Computed properties of BaSn2O3 (C2/c)

The starting structure is a calculated one from the Open Quantum Materials Database.

Method
Structure relaxed by r2SCAN in our DFT code. Also run on that structure: the hybrid HSE06 (our DFT code). Relaxed separately: PBEsol (our DFT code) and the machine-learned potential SevenNet-l3i5.

Computing times, on virtual CPUs of a shared AMD EPYC server
Method | k-points | One run
r2SCAN (our DFT code) | 5×5×3 | 48 s on 1 CPU
PBEsol (our DFT code) | 5×5×3 | 38 s on 1 CPU
r2SCAN+D3(BJ)-ATM (our DFT code) | 5×5×3 | 31 s on 1 CPU
TASK (VASP) | 5×5×3 | not given
HSE06 (our DFT code) | 3×3×2 | 43 s on 1 CPU
DD-PBE0 (our DFT code) | 3×3×2 | 57 s on 1 CPU
SevenNet-l3i5 | n/a | under 1 s on 1 CPU
One run is the wall time to compute the 12-atom cell from scratch, at fixed geometry with those k-points, plus any analysis of its bands, orbitals and charges, which differs between methods. One run of DD-PBE0 (our DFT code) leaves out the run for its permittivity.

Structure
Monoclinic, C2/c (No. 15), with a = 5.691 Å, b = 10.822 Å, c = 8.150 Å, β = 90.7°
O 4e (0, 0.3719, 1/4), 8f (0.134, 0.1419, 0.019)
Sn 8f (0.006, 0.3238, 0.007)
Ba 4e (0, 0.0127, 3/4)

Ba has 6 O at 2.64 to 3.11 Å; Sn has 3 O at 2.05 to 2.10 Å.

Properties
Property | Method and value
Band gap (eV) | r2SCAN gives 1.38, HSE06 gives 1.74, PBEsol gives 1.14
Formation energy (eV/atom) | r2SCAN gives −1.970, PBEsol gives −1.865, SevenNet-l3i5 gives −1.786
Volume per atom (Å³) | r2SCAN gives 20.91, PBEsol gives 20.29, SevenNet-l3i5 gives 22.30
Mean static permittivity | PBEsol gives 18.4
Bulk modulus (GPa) | PBEsol gives 44
Harmonic-mean hole mass (m_e) | r2SCAN gives 0.73, PBEsol gives 0.73
Mean electronic permittivity | r2SCAN gives 5.40, PBEsol gives 6.20
Shear modulus (GPa) | PBEsol gives 18
Debye temperature from elasticity (K) | PBEsol gives 217

In r2SCAN the gap is indirect; the valence edge is mainly Sn s, Sn p and O p; the conduction edge is mainly Sn p.

Stability
At 0 K, r2SCAN finds no imaginary vibration at the zone centre, though SevenNet-l3i5 finds it unstable, with imaginary vibration at the zone centre (down to 30i cm⁻¹).